Relaxed structures: GeSi7

One point defect at a time was put into GeSi7: Si vacancy (site 4 of 7); Ge vacancy; H interstitial. The perfect cell has 32 atoms. Its lattice was held, and the atoms relaxed.

A neutral Si vacancy (site 4 of 7) in GeSi7 (R3m), 32-atom cell, relaxed in LDA (GPAW):
{"group": "R3m", "cell": {"a": 7.685, "c": 37.607}, "sites": [["Ge", "3a", 0, 0, 0.3131], ["Ge", "9b", 0.1675, 0.3349, 0.6476], ["Si", "3a", 0, 0, 0.1149], ["Si", "3a", 0, 0, 0.3766], ["Si", "3a", 0, 0, 0.56], ["Si", "3a", 0, 0, 0.624], ["Si", "3a", 0, 0, 0.8126], ["Si", "3a", 0, 0, 0.875], ["Si", "9b", 0.0003, 0.5002, 0.6246], ["Si", "9b", 0.0009, 0.5004, 0.0642], ["Si", "9b", 0.0017, 0.5009, 0.1262], ["Si", "9b", 0.0046, 0.5023, 0.8735], ["Si", "9b", 0.0115, 0.5058, 0.8103], ["Si", "9b", 0.1668, 0.3336, 0.8954], ["Si", "9b", 0.1685, 0.337, 0.7118]]}

A neutral Ge vacancy in GeSi7 (R3m), 32-atom cell, relaxed in LDA (GPAW):
{"group": "R3m", "cell": {"a": 7.685, "c": 37.607}, "sites": [["Ge", "9b", 0.1675, 0.3351, 0.146], ["Si", "3a", 0, 0, 0.0624], ["Si", "3a", 0, 0, 0.1247], ["Si", "3a", 0, 0, 0.3115], ["Si", "3a", 0, 0, 0.3759], ["Si", "3a", 0, 0, 0.5629], ["Si", "3a", 0, 0, 0.6253], ["Si", "3a", 0, 0, 0.8686], ["Si", "9b", 0.0004, 0.5002, 0.3752], ["Si", "9b", 0.0007, 0.5004, 0.876], ["Si", "9b", 0.0033, 0.5017, 0.6244], ["Si", "9b", 0.0071, 0.5036, 0.561], ["Si", "9b", 0.1667, 0.3334, 0.6458], ["Si", "9b", 0.1682, 0.3363, 0.397], ["Si", "9b", 0.1774, 0.3548, 0.4601]]}

A neutral H interstitial in GeSi7 (R3m), 32-atom cell, spin-polarized, relaxed in LDA (GPAW):
33
Lattice="7.6855 0 0 -3.8427 -6.6558 0 3.8427 2.2186 -12.5358" pbc="T T T"
Si 1.924 -3.327 -11.768
Si 5.732 -3.308 -11.76
Si 3.845 0 -11.768
Si 7.686 0.001 -11.762
Si 3.815 -2.201 -10.953
Si 7.675 -2.23 -11.017
Si 5.762 1.112 -10.993
Si 9.613 1.127 -11.017
Si 7.634 -2.275 -8.686
Si 5.806 1.087 -8.652
Si 9.632 1.185 -8.686
Si 3.733 -2.153 -8.605
Si 0.042 -4.459 -7.895
Si 3.847 -4.397 -7.897
Si 5.733 -1.13 -7.897
Si 1.694 -0.976 -7.816
H 7.968 -0.161 -7.349
Ge 3.875 -4.464 -5.514
Ge 0.018 -4.446 -5.504
Ge 5.805 -1.121 -5.514
Ge 1.968 -1.135 -5.45
Si 1.952 -3.359 -4.671
Si 5.777 -3.333 -4.674
Si 3.887 -0.008 -4.671
Si 7.717 -0.017 -4.668
Si 1.929 -3.329 -2.341
Si 5.774 -3.332 -2.34
Si 3.849 -0.003 -2.341
Si 7.676 0.007 -2.332
Si -1.919 -5.551 -1.573
Si 1.911 -5.539 -1.559
Si 0.006 -2.216 -1.573
Si 3.852 -2.222 -1.569
